Relaxed structures: GaAlSb2

One point defect at a time was put into GaAlSb2: Al vacancy; Ga-on-Sb antisite; H interstitial. The perfect cell has 32 atoms. Its lattice was held, and the atoms relaxed.

GaAlSb2 (C2/m), relaxed in r2SCAN:
{"group": "C2/m", "cell": {"a": 7.549, "b": 3.282, "c": 7.587, "beta": 97.99}, "sites": [["Al", "2a", 0, 0, 0], ["Ga", "2d", 0, 0.5, 0.5], ["Sb", "4i", 0.2466, 0.5, 0.238]]}

A neutral Al vacancy in GaAlSb2 (C2/m), 32-atom cell, relaxed in r2SCAN:
{"group": "C2/m", "cell": {"a": 15.097, "b": 13.13, "c": 9.931, "beta": 130.84}, "sites": [["Al", "2b", 0, 0.5, 0], ["Al", "4g", 0, 0.2483, 0], ["Al", "8j", 0.2498, 0.1199, 0.0019], ["Ga", "2c", 0, 0, 0.5], ["Ga", "2d", 0, 0.5, 0.5], ["Ga", "4h", 0, 0.2236, 0.5], ["Ga", "8j", 0.2497, 0.3677, 0.5023], ["Sb", "4i", 0.2371, 0.5, 0.7378], ["Sb", "4i", 0.2483, 0.5, 0.2452], ["Sb", "8j", 0.0028, 0.1189, 0.7667], ["Sb", "8j", 0.0035, 0.3737, 0.7645], ["Sb", "8j", 0.2487, 0.2512, 0.7607]]}

A neutral Al vacancy in GaAlSb2 (C2/m), 32-atom cell, relaxed in PBE:
{"group": "C2/m", "cell": {"a": 15.317, "b": 13.042, "c": 10.136, "beta": 131.01}, "sites": [["Al", "2b", 0, 0.5, 0], ["Al", "4g", 0, 0.247, 0], ["Al", "8j", 0.25, 0.1228, 0.001], ["Ga", "2c", 0, 0, 0.5], ["Ga", "2d", 0, 0.5, 0.5], ["Ga", "4h", 0, 0.2304, 0.5], ["Ga", "8j", 0.2487, 0.1281, 0.4975], ["Sb", "4i", 0.2388, 0.5, 0.744], ["Sb", "4i", 0.2467, 0.5, 0.2394], ["Sb", "8j", 0.0048, 0.3739, 0.7654], ["Sb", "8j", 0.005, 0.1199, 0.7713], ["Sb", "8j", 0.2486, 0.2495, 0.2375]]}

A neutral Ga-on-Sb antisite in GaAlSb2 (C2/m), 32-atom cell, relaxed in r2SCAN:
32
Lattice="7.545 6.5649 -0.2314 -7.545 6.5649 0.2314 -0.8234 -6.5649 7.5419" pbc="T T T"
Sb 1.62 1.659 1.708
Sb 5.463 6.565 1.659
Sb -2.157 3.272 1.822
Sb 1.67 4.945 1.754
Sb 1.67 8.185 1.754
Sb -2.157 9.857 1.822
Sb -5.925 4.905 1.939
Sb -2.148 6.565 1.888
Ga 3.353 3.327 3.635
Ga -0.421 4.806 3.748
Ga 3.358 6.565 3.654
Ga -0.421 8.323 3.748
Ga 3.251 0 3.794
Ga -0.248 -1.406 3.927
Ga -0.248 1.406 3.927
Ga -4.192 3.238 3.867
Sb 5.099 1.646 5.56
Sb 1.303 -3.157 5.675
Sb -2.509 -1.658 5.742
Sb -2.509 1.658 5.742
Sb 1.303 3.157 5.675
Ga 1.27 0 5.756
Sb -2.446 4.919 5.791
Sb -6.237 0 5.894
Al 2.921 -1.48 7.366
Al 2.921 1.48 7.366
Al -0.823 -3.287 7.537
Al -0.833 0 7.51
Al -0.823 3.287 7.537
Al -0.816 6.565 7.518
Al -4.605 -1.624 7.646
Al -4.605 1.624 7.646

A neutral Ga-on-Sb antisite in GaAlSb2 (C2/m), 32-atom cell, relaxed in PBE:
32
Lattice="7.6558 6.5211 -0.2034 -7.6558 6.5211 0.2034 -0.8035 -6.5211 7.6721" pbc="T T T"
Al -0.062 6.521 0.01
Sb 1.676 1.636 1.719
Sb 1.703 4.91 1.741
Sb 5.57 6.521 1.698
Sb 1.703 8.132 1.741
Sb -2.166 3.23 1.825
Sb -2.166 9.812 1.825
Sb -5.98 4.885 1.923
Sb -2.181 6.521 1.925
Ga 3.417 3.276 3.709
Ga 3.429 6.521 3.714
Ga -0.4 4.768 3.799
Ga -0.4 8.274 3.799
Ga 3.243 0 3.898
Ga -4.239 3.245 3.913
Ga -0.244 -1.46 3.976
Ga -0.244 1.46 3.976
Sb 5.19 1.632 5.683
Sb 1.359 -3.203 5.822
Sb 1.359 3.203 5.822
Sb -2.512 -1.64 5.87
Ga 1.257 0 5.934
Sb -2.512 1.64 5.87
Sb -2.465 4.889 5.887
Sb -6.319 0 5.977
Al 3.015 -1.484 7.506
Al 3.015 1.484 7.506
Al -0.803 6.521 7.646
Al -0.807 -3.262 7.658
Al -0.807 3.262 7.658
Al -4.619 -1.602 7.767
Al -4.619 1.602 7.767

A neutral H interstitial in GaAlSb2 (C2/m), 32-atom cell, relaxed in r2SCAN:
33
Lattice="7.545 6.5649 -0.2314 -7.545 6.5649 0.2314 -0.8234 -6.5649 7.5419" pbc="T T T"
Al 3.722 4.792 -0.106
Al 3.722 8.338 -0.106
Al -0.047 3.278 0.014
Al -0.051 6.565 0.041
Al -0.047 9.851 0.014
Al -3.813 4.81 0.139
Al -3.813 8.32 0.139
Sb 5.305 6.565 1.549
Sb 5.462 3.303 1.733
Sb -2.314 6.565 1.71
Sb 1.601 1.661 1.764
Sb 1.608 4.909 1.765
Sb 1.608 8.22 1.765
Sb -2.083 3.262 1.964
Sb -5.944 4.904 1.995
Ga 3.351 0 3.665
Ga 3.314 3.287 3.67
Ga 3.269 6.565 3.679
Ga -0.456 -1.432 3.79
Ga -0.456 1.432 3.79
Ga -0.466 4.824 3.777
H -0.432 6.565 3.808
Ga -0.466 8.306 3.777
Ga -4.231 3.278 3.901
Sb 1.164 -3.28 5.604
Sb 5.019 1.654 5.571
Sb 1.164 3.28 5.604
Sb -2.517 -1.661 5.811
Sb 1.319 0 5.795
Sb -2.517 1.661 5.811
Sb -2.526 4.911 5.802
Sb -6.138 0 6.114
Al 6.676 0 7.3

A neutral H interstitial in GaAlSb2 (C2/m), 32-atom cell, relaxed in PBE:
33
Lattice="7.6558 6.5211 -0.2034 -7.6558 6.5211 0.2034 -0.8035 -6.5211 7.6721" pbc="T T T"
Al 3.78 4.782 -0.087
Al 3.78 8.26 -0.087
Al -0.047 3.26 0.016
Al -0.051 6.521 0.037
Al -0.047 9.782 0.016
Al -3.874 4.811 0.119
Al -3.874 8.232 0.119
Sb 5.42 6.521 1.593
Sb -2.305 6.521 1.743
Sb 1.644 1.649 1.779
Sb 1.646 4.876 1.786
Sb 1.646 8.166 1.786
Sb -2.115 3.254 1.952
Sb -6.012 4.872 1.983
Sb -2.115 9.788 1.952
Ga 3.401 0 3.745
Ga 3.379 3.26 3.75
Ga -0.451 4.749 3.85
Ga 3.355 6.521 3.755
Ga -0.451 8.293 3.85
Ga -0.449 -1.468 3.852
Ga -0.449 1.468 3.852
H -0.44 6.521 3.86
Ga -4.277 3.261 3.954
Sb 5.112 1.645 5.713
Sb 1.217 -3.258 5.751
Sb 1.217 3.258 5.751
Sb -2.542 -1.649 5.924
Sb 1.337 0 5.908
Sb -2.542 1.649 5.924
Sb -2.544 4.876 5.917
Sb -6.245 0 6.169
Al 6.808 0 7.464
